Magnetic moments of SrCaNi4O8 (Pmmn)

The starting structure is that of CaFe2O4 (Pmn21), with Fe replaced by Ni, and the Ca on one of its sites replaced by Sr.

VASP relaxed the atoms and the lattice in PBE+U, with PBE PAW potentials (O, Ca_pv, Ni_pv, Sr_sv), a 520 eV cutoff, Gaussian smearing of 0.05 eV, U = 6.2 eV on Ni d and 2×5×4 k-points along the computed cell's own vectors. r2SCAN was run once at that geometry, with no U, from the same starting spins. The spins are collinear and spin–orbit coupling is left out, so no moment has an orbital part. An atom's moment is the part within a sphere round it, so the atoms' moments needn't add up to the cell's. In a test, such moments on V to Ni lay typically 0.2 to 0.4 μB from measured ordered moments. In a test, a search of spin orders like the one below ended with antiparallel spins for three in four known antiferromagnets, and with parallel ones for seven in eight ferromagnets.

Computing times, on virtual CPUs of a shared Intel Xeon server
Method | k-points | Work | Runs | Total CPU time
PBE+U (VASP) | 2×5×4 | 1 cell of 28 atoms, relaxed | 12 | 21 h
r2SCAN (VASP) | 2×5×4 | 1 cell of 28 atoms, fixed geometry | 1 | 3 h
A total includes any relaxation, mostly from another method's geometry, and further runs for band edges, spin states, other properties or references, whose cells and meshes can differ.

A machine-learned potential finds that the relaxed structure, once disturbed, distorts and gains about 10 meV per atom or more. In a metal, r2SCAN tends to overstate moments. The PBE+U formation energy is against the pure elements, each relaxed by the same method but with no U on Ni. It includes the fitted corrections of Wang et al. (2021) that the Materials Project uses: −0.687 eV for each O and −2.541 eV for each Ni. In a test on known compounds, such values lay typically 0.05 eV per atom from measured enthalpies, and over 0.18 in one case of ten. It doesn't show whether the crystal is stable against other compounds.

Property | Method and value
Net spin moment of the 28-atom cell | PBE+U gives 8.00 μB, r2SCAN gives 8.00 μB
Formation energy | PBE+U gives −1.652 eV/atom
Volume | PBE+U gives 12.08 Å³ per atom

In PBE+U the state given has parallel spins, and no gap or one of under 0.1 eV. Its spins started with sizes of 3 μB on Ni. The crystal was first relaxed from a start with parallel spins, and two other patterns of signs were then tried at that geometry. The first state is the one given. The nearest other had antiparallel spins that cancel, and lay 5 meV per atom of Ni above it. So small a difference leaves the true order open. The relaxation kept the symmetry of the atoms and their starting spins. Any distortions of under 0.02 Å were then averaged out. The crystal started in the space group Pmn21 and ended in Pmmn.

The crystal is orthorhombic, Pmmn (No. 59, origin choice 1), with a = 5.903 Å, b = 11.284 Å, c = 5.076 Å. These and the sites are of the conventional cell, and the computed one has 28 atoms.

Element | Site | Position | Spin moment in PBE+U (μB) | Spin moment in r2SCAN (μB)
O | 4e | 0, 0.3362, 0.1761 | −0.22 | −0.08
O | 4e | 0, 0.1647, 0.8110 | −0.19 | −0.04
O | 8g | 0.2448, 0.1489, 0.3444 | −0.06 | 0.11
Ca | 2a | 0, 0, 0.5277 | 0.04 | 0.04
Ni | 4e | 0, 0.2549, 0.4978 | 1.13 | 0.74
Ni | 4c | 1/4, 1/4, 0 | 1.49 | 1.12
Sr | 2b | 1/2, 0, 0.1408 | 0.00 | 0.01